Relaxed structures: CoNiAgAl3

In CoNiAgAl3, every Ni atom was replaced by Cu, Ir or Pt. Each began in the structure of CoNiAgAl3, and the atoms and the lattice relaxed within its symmetry.

CoNiAgAl3 (I4/mmm), relaxed in r2SCAN (our DFT code):
{"group": "I4/mmm", "cell": {"a": 4.054, "c": 19.043}, "sites": [["Ag", "4e", 0, 0, 0.2475], ["Al", "4c", 0, 0.5, 0], ["Al", "8g", 0, 0.5, 0.1473], ["Co", "4e", 0, 0, 0.0754], ["Ni", "4e", 0, 0, 0.4247]]}

CoNiAgAl3 (I4/mmm), relaxed in PBEsol (our DFT code):
{"group": "I4/mmm", "cell": {"a": 4.059, "c": 18.874}, "sites": [["Ag", "4e", 0, 0, 0.2473], ["Al", "4c", 0, 0.5, 0], ["Al", "8g", 0, 0.5, 0.1482], ["Co", "4e", 0, 0, 0.076], ["Ni", "4e", 0, 0, 0.4245]]}

CoNiAgAl3 (I4/mmm), relaxed in vdW-DF3-opt1 (Quantum ESPRESSO):
{"group": "I4/mmm", "cell": {"a": 4.059, "c": 18.972}, "sites": [["Ag", "4e", 0, 0, 0.2472], ["Al", "4c", 0, 0.5, 0], ["Al", "8g", 0, 0.5, 0.1476], ["Co", "4e", 0, 0, 0.0758], ["Ni", "4e", 0, 0, 0.4247]]}

CoCuAgAl3 (I4/mmm), relaxed in PBEsol (our DFT code):
{"group": "I4/mmm", "cell": {"a": 4.108, "c": 18.911}, "sites": [["Ag", "4e", 0, 0, 0.2462], ["Al", "4c", 0, 0.5, 0], ["Al", "8g", 0, 0.5, 0.1505], ["Co", "4e", 0, 0, 0.0776], ["Cu", "4e", 0, 0, 0.425]]}

CoIrAgAl3 (I4/mmm), relaxed in PBEsol (our DFT code):
{"group": "I4/mmm", "cell": {"a": 4.069, "c": 19.788}, "sites": [["Ag", "4e", 0, 0, 0.2444], ["Al", "4c", 0, 0.5, 0], ["Al", "8g", 0, 0.5, 0.1517], ["Co", "4e", 0, 0, 0.0777], ["Ir", "4e", 0, 0, 0.4224]]}

CoIrAgAl3 (I4/mmm), relaxed in vdW-DF3-opt1 (Quantum ESPRESSO):
{"group": "I4/mmm", "cell": {"a": 4.057, "c": 20.087}, "sites": [["Ag", "4e", 0, 0, 0.2427], ["Al", "4c", 0, 0.5, 0], ["Al", "8g", 0, 0.5, 0.1509], ["Co", "4e", 0, 0, 0.0773], ["Ir", "4e", 0, 0, 0.4227]]}

CoPtAgAl3 (I4/mmm), spin-polarized, relaxed in PBEsol (our DFT code):
{"group": "I4/mmm", "cell": {"a": 4.102, "c": 19.887}, "sites": [["Ag", "4e", 0, 0, 0.2444], ["Al", "4c", 0, 0.5, 0], ["Al", "8g", 0, 0.5, 0.1542], ["Co", "4e", 0, 0, 0.0771], ["Pt", "4e", 0, 0, 0.4203]]}

CoPtAgAl3 (I4/mmm), held on the lattice of CoNiAgAl3, spin-polarized, relaxed in r2SCAN (our DFT code) (doubtful):
{"group": "I4/mmm", "cell": {"a": 4.053, "c": 19.063}, "sites": [["Ag", "4e", 0, 0, 0.2446], ["Al", "4c", 0, 0.5, 0], ["Al", "8g", 0, 0.5, 0.156], ["Co", "4e", 0, 0, 0.0783], ["Pt", "4e", 0, 0, 0.4194]]}

CoPtAgAl3 (I4/mmm), held on the lattice of CoNiAgAl3, spin-polarized, relaxed in PBEsol (our DFT code):
{"group": "I4/mmm", "cell": {"a": 4.059, "c": 18.874}, "sites": [["Ag", "4e", 0, 0, 0.2453], ["Al", "4c", 0, 0.5, 0], ["Al", "8g", 0, 0.5, 0.1566], ["Co", "4e", 0, 0, 0.0786], ["Pt", "4e", 0, 0, 0.4192]]}
